Relaxed structures: InGaAs2

A uniaxial stress strained InGaAs2 along [0001]. Positive strain is tensile. Indices refer to the conventional cell of the ordered crystal (R3m). On the cubic axes of the simpler crystal in which Ga and In aren't told apart, [0001] is of the type <111>. The atoms and the rest of the lattice relaxed, so that the only stress is the imposed one.

InGaAs2 (R3m), +0.5% uniaxial strain along [0001], relaxed in PBEsol (GPAW):
{"group": "R3m", "cell": {"a": 4.156, "c": 20.549}, "sites": [["As", "3a", 0, 0, 0.1201], ["As", "3a", 0, 0, 0.6291], ["Ga", "3a", 0, 0, 0.0001], ["In", "3a", 0, 0, 0.5008]]}

InGaAs2 (R3m), +1% uniaxial strain along [0001], relaxed in PBEsol (GPAW):
{"group": "R3m", "cell": {"a": 4.151, "c": 20.651}, "sites": [["As", "3a", 0, 0, 0.1199], ["As", "3a", 0, 0, 0.629], ["Ga", "3a", 0, 0, 0.0002], ["In", "3a", 0, 0, 0.5009]]}

InGaAs2 (R3m), +1.5% uniaxial strain along [0001], relaxed in PBEsol (GPAW):
{"group": "R3m", "cell": {"a": 4.147, "c": 20.753}, "sites": [["As", "3a", 0, 0, 0.1198], ["As", "3a", 0, 0, 0.6288], ["Ga", "3a", 0, 0, 0.0004], ["In", "3a", 0, 0, 0.501]]}

InGaAs2 (R3m), +1.5% uniaxial strain along [0001], other dimensions held, relaxed in PBEsol (GPAW):
{"group": "R3m", "cell": {"a": 4.161, "c": 20.753}, "sites": [["As", "3a", 0, 0, 0.3711], ["As", "3a", 0, 0, 0.8801], ["Ga", "3a", 0, 0, 0.9997], ["In", "3a", 0, 0, 0.4991]]}
